Relaxed structures: GaAlB2N4

Films of GaAlB2N4 with (11-20) faces were cut to different thicknesses. Each has the bulk's composition, and bare surfaces. The in-plane lattice was held at the bulk's, and all atoms relaxed.

GaAlB2N4 (P3m1), relaxed in PBE (VASP):
{"group": "P3m1", "cell": {"a": 2.886, "c": 9.505}, "sites": [["Al", "1b", "1/3", "2/3", 0.498], ["B", "1c", "2/3", "1/3", 0.2614], ["B", "1c", "2/3", "1/3", 0.7535], ["Ga", "1b", "1/3", "2/3", 0.0005], ["N", "1b", "1/3", "2/3", 0.2058], ["N", "1b", "1/3", "2/3", 0.697], ["N", "1c", "2/3", "1/3", 0.4211], ["N", "1c", "2/3", "1/3", 0.9127]]}

The (11-20) surface of GaAlB2N4 (P3m1), 4.3 Å film, relaxed in PBE (VASP):
24
Lattice="9.5047 0 0 0 4.9978 0 0 0 15.8855" pbc="T T F"
N 0.928 4.139 6.365
N 5.596 4.146 6.418
Al 4.719 0.728 6.513
Ga 9.423 0.7 6.468
N 2.912 0.75 6.677
N 7.556 0.767 6.657
B 2.262 4.409 6.819
B 6.94 4.398 6.824
N 0.801 1.62 7.943
B 2.363 1.61 7.943
N 5.498 1.648 7.943
B 7.057 1.632 7.943
Ga 0.051 3.332 7.943
Al 4.801 3.338 7.943
N 2.868 3.359 7.943
N 7.566 3.36 7.943
B 2.262 4.409 9.067
B 6.94 4.398 9.062
N 2.912 0.75 9.209
N 7.556 0.767 9.228
Al 4.719 0.728 9.372
Ga 9.423 0.7 9.417
N 0.928 4.139 9.52
N 5.596 4.146 9.467

The (11-20) surface of GaAlB2N4 (P3m1), 5.8 Å film, relaxed in PBE (VASP):
32
Lattice="9.5047 0 0 0 4.9978 0 0 0 17.3283" pbc="T T F"
N 0.905 4.167 6.249
N 5.573 4.227 6.341
Ga 9.426 0.709 6.436
Al 4.688 0.765 6.506
N 2.913 0.648 6.773
N 7.595 0.693 6.751
B 2.265 4.301 6.763
B 6.947 4.34 6.777
B 2.266 1.819 7.342
N 2.949 3.14 7.333
N 7.634 3.183 7.342
B 6.97 1.854 7.356
Ga 0.012 3.356 7.75
N 0.835 1.678 7.81
N 5.531 1.717 7.841
Al 4.777 3.385 7.782
Al 4.777 0.887 9.546
N 0.835 4.177 9.518
N 5.531 4.216 9.488
Ga 0.012 0.857 9.578
N 2.949 0.641 9.995
N 7.634 0.684 9.986
B 2.266 4.318 9.986
B 6.97 4.353 9.973
B 2.265 1.802 10.565
B 6.947 1.841 10.551
N 2.913 3.147 10.555
N 7.595 3.192 10.577
Al 4.688 3.264 10.822
Ga 9.426 3.207 10.892
N 5.573 1.728 10.987
N 0.905 1.668 11.079

The (11-20) surface of GaAlB2N4 (P3m1), 7.2 Å film, relaxed in PBE (VASP):
40
Lattice="9.5047 0 0 0 4.9978 0 0 0 18.771" pbc="T T F"
N 0.979 4.149 6.328
Ga 9.455 0.697 6.447
N 5.635 4.163 6.391
Al 4.749 0.729 6.516
N 7.621 0.725 6.826
N 2.982 0.69 6.874
B 2.269 4.379 6.934
B 6.945 4.384 6.929
N 0.8 1.648 7.848
Ga 0.005 3.341 7.805
Al 4.769 3.354 7.843
N 5.495 1.678 7.888
B 2.343 1.629 7.995
B 7.039 1.652 7.991
N 2.844 3.34 7.995
N 7.539 3.357 7.994
N 2.804 0.932 9.386
Al 4.717 0.858 9.386
N 7.501 0.915 9.386
Ga 9.462 0.853 9.386
N 0.775 4.133 9.386
B 2.302 4.114 9.386
N 5.464 4.16 9.386
B 7.007 4.158 9.386
B 2.343 1.629 10.776
B 7.039 1.652 10.78
N 2.844 3.34 10.776
N 7.539 3.357 10.777
N 0.8 1.648 10.923
N 5.495 1.678 10.883
Al 4.769 3.354 10.928
Ga 0.005 3.341 10.966
B 2.269 4.379 11.837
B 6.945 4.384 11.842
N 2.982 0.69 11.897
N 7.621 0.725 11.945
Al 4.749 0.729 12.255
Ga 9.455 0.697 12.324
N 0.979 4.149 12.443
N 5.635 4.163 12.38
